Relaxed structures: MoNi5

Films of MoNi5 with (100) faces were cut to different thicknesses. Each has the bulk's composition, and bare surfaces. The in-plane lattice was held at the bulk's, and all atoms relaxed.

MoNi5 (Cmmm), relaxed in r2SCAN:
{"group": "Cmmm", "cell": {"a": 3.566, "b": 10.536, "c": 3.578}, "sites": [["Mo", "2a", 0, 0, 0], ["Ni", "2c", 0, 0.5, 0.5], ["Ni", "4i", 0, 0.3361, 0], ["Ni", "4j", 0, 0.1681, 0.5]]}

The (100) surface of MoNi5 (Cmmm), 3.6 Å film, relaxed in r2SCAN:
12
Lattice="10.5356 0 0 0 3.5779 0 0 0 14.7776" pbc="T T F"
Ni 0 1.789 6.431
Ni 1.832 0 6.5
Ni 8.703 0 6.5
Mo 5.268 0 6.732
Ni 3.565 1.789 6.67
Ni 6.971 1.789 6.67
Mo 0 0 8.045
Ni 1.703 1.789 8.107
Ni 8.833 1.789 8.107
Ni 3.435 0 8.278
Ni 7.1 0 8.278
Ni 5.268 1.789 8.347

The (100) surface of MoNi5 (Cmmm), 3.6 Å film, relaxed in PBEsol:
12
Lattice="10.5185 0 0 0 3.5632 0 0 0 14.7776" pbc="T T F"
Ni 0 1.782 6.445
Ni 1.825 0 6.506
Ni 8.694 0 6.506
Mo 5.259 0 6.727
Ni 3.554 1.782 6.658
Ni 6.965 1.782 6.658
Mo 0 0 8.051
Ni 1.706 1.782 8.12
Ni 8.813 1.782 8.12
Ni 3.434 0 8.272
Ni 7.084 0 8.272
Ni 5.259 1.782 8.333

The (100) surface of MoNi5 (Cmmm), 5.3 Å film, relaxed in r2SCAN:
18
Lattice="10.5356 0 0 0 3.5779 0 0 0 16.5552" pbc="T T F"
Mo 5.268 0 6.438
Ni 1.823 0 6.599
Ni 8.712 0 6.599
Ni 0 1.789 6.573
Ni 3.553 1.789 6.605
Ni 6.982 1.789 6.605
Mo 0 0 8.278
Ni 3.613 0 8.278
Ni 6.923 0 8.278
Ni 1.823 1.789 8.278
Ni 5.268 1.789 8.278
Ni 8.713 1.789 8.278
Ni 1.823 0 9.957
Ni 8.712 0 9.957
Ni 0 1.789 9.982
Ni 3.553 1.789 9.95
Ni 6.982 1.789 9.95
Mo 5.268 0 10.117

The (100) surface of MoNi5 (Cmmm), 5.3 Å film, relaxed in PBEsol:
18
Lattice="10.5185 0 0 0 3.5632 0 0 0 16.5552" pbc="T T F"
Mo 5.259 0 6.452
Ni 1.815 0 6.597
Ni 8.704 0 6.597
Ni 0 1.782 6.578
Ni 3.545 1.782 6.605
Ni 6.974 1.782 6.605
Mo 0 0 8.278
Ni 3.597 0 8.278
Ni 6.921 0 8.278
Ni 1.812 1.782 8.278
Ni 5.259 1.782 8.278
Ni 8.706 1.782 8.278
Ni 1.815 0 9.959
Ni 8.704 0 9.959
Ni 0 1.782 9.977
Ni 3.545 1.782 9.951
Ni 6.974 1.782 9.951
Mo 5.259 0 10.103

The (100) surface of MoNi5 (Cmmm), 7.1 Å film, relaxed in r2SCAN:
24
Lattice="10.5356 0 0 0 3.5779 0 0 0 18.3328" pbc="T T F"
Ni 0 1.789 6.463
Ni 1.887 0 6.559
Mo 5.268 0 6.557
Ni 8.649 0 6.559
Ni 3.568 1.789 6.648
Ni 6.968 1.789 6.648
Mo 0 0 8.062
Ni 1.792 1.789 8.247
Ni 8.743 1.789 8.247
Ni 3.591 0 8.341
Ni 6.945 0 8.341
Ni 5.268 1.789 8.329
Ni 1.677 0 9.992
Ni 8.859 0 9.992
Ni 0 1.789 10.004
Ni 3.476 1.789 10.086
Ni 7.06 1.789 10.086
Mo 5.268 0 10.271
Ni 1.7 1.789 11.685
Ni 8.836 1.789 11.685
Mo 0 0 11.776
Ni 3.381 0 11.774
Ni 7.154 0 11.774
Ni 5.268 1.789 11.87

The (100) surface of MoNi5 (Cmmm), 7.1 Å film, relaxed in PBEsol:
24
Lattice="10.5185 0 0 0 3.5632 0 0 0 18.3328" pbc="T T F"
Ni 0 1.782 6.477
Ni 1.873 0 6.564
Mo 5.259 0 6.565
Ni 8.646 0 6.564
Ni 3.558 1.782 6.645
Ni 6.961 1.782 6.645
Mo 0 0 8.079
Ni 3.578 0 8.337
Ni 6.94 0 8.337
Ni 1.785 1.782 8.252
Ni 5.259 1.782 8.323
Ni 8.733 1.782 8.252
Ni 1.681 0 9.996
Ni 8.838 0 9.996
Ni 0 1.782 10.01
Ni 3.474 1.782 10.081
Ni 7.044 1.782 10.081
Mo 5.259 0 10.254
Ni 1.701 1.782 11.688
Ni 8.817 1.782 11.688
Mo 0 0 11.768
Ni 3.387 0 11.769
Ni 7.132 0 11.769
Ni 5.259 1.782 11.855
